Trigonal GdIr3Ga7 from first principles

The starting structure is that of LuAu3Al7 (R-3c), with Lu replaced by Gd, Au replaced by Ir, and Al replaced by Ga.

Method
VASP relaxed the atoms and the lattice in PBE+U, with PBE PAW potentials (Ga_d, Gd, Ir), a 520 eV cutoff, Gaussian smearing of 0.1 eV, U = 6 eV on Gd f and 4×4×4 k-points along the computed cell's own vectors. The spins are collinear and spin–orbit coupling is left out, so no moment has an orbital part. An atom's moment is the part within a sphere round it, so the atoms' moments needn't add up to the cell's. In a test, a search of spin orders like the one below ended with antiparallel spins for three in four known antiferromagnets, and with parallel ones for seven in eight ferromagnets.

Computing times, on virtual CPUs of a shared server
Method | k-points | Work | Runs | Total CPU time
PBE+U (VASP) | 4×4×4 | 1 cell of 22 atoms, relaxed | 4 | 6.2 h
A total includes any relaxation, mostly from another method's geometry, and further runs for band edges, spin states, other properties or references, whose cells and meshes can differ.

The PBE+U formation energy is against the pure elements, each relaxed by the same method, and has no fitted corrections. In a test on known compounds, such values lay typically 0.05 eV per atom from measured enthalpies, and over 0.18 in one case of ten. It doesn't show whether the crystal is stable against other compounds.

Structure
The crystal is trigonal (R-3c). Its 22-atom cell in extended XYZ format, in Å:
22
Lattice="3.9736 2.2942 7.0308 -3.9736 2.2942 7.0308 0 -4.5883 7.0308" pbc="T T T"
Ga -0.859 1.439 7.621
Ga 1.676 0.025 7.621
Ga -0.817 -1.464 7.621
Ga -2.298 2.269 9.956
Ga 3.114 0.855 9.956
Ga -0.817 -3.124 9.956
Ga 0.859 -1.439 13.471
Ga -1.676 -0.025 13.471
Ga 0 0 15.819
Ga 0 0 5.273
Ga 0.817 3.124 11.137
Ga -3.114 -0.855 11.137
Ga 2.298 -2.269 11.137
Ga 0.817 1.464 13.471
Gd 0 0 10.546
Gd 0 0 0
Ir 2.623 -0.045 12.304
Ir -1.35 -2.25 12.304
Ir -1.273 2.294 12.304
Ir -2.623 0.045 8.789
Ir 1.35 2.25 8.789
Ir 1.273 -2.294 8.789

Spin moments in μB, in the same order of atoms:
PBE+U: 0.00 0.00 0.00 0.00 0.00 0.00 0.00 0.00 0.00 0.00 0.00 0.00 0.00 0.00 6.91 6.91 −0.01 −0.01 −0.01 −0.01 −0.01 −0.01

Results
Net spin moment of the 22-atom cell: PBE+U gives 14.53 μB
Formation energy: PBE+U gives −0.519 eV/atom
Volume: PBE+U gives 17.48 Å³ per atom

In PBE+U the state given has parallel spins, and no gap or one of under 0.1 eV. Its spins started with sizes of 7 μB on Gd. The crystal was first relaxed from a start with parallel spins, and one other pattern of signs was then tried at that geometry. The first state is the one given. The other had antiparallel spins that cancel, and lay 9 meV per atom of Gd above it. So small a difference leaves the true order open. The relaxation kept the symmetry of the atoms and their starting spins. Any distortions of under 0.02 Å were then averaged out.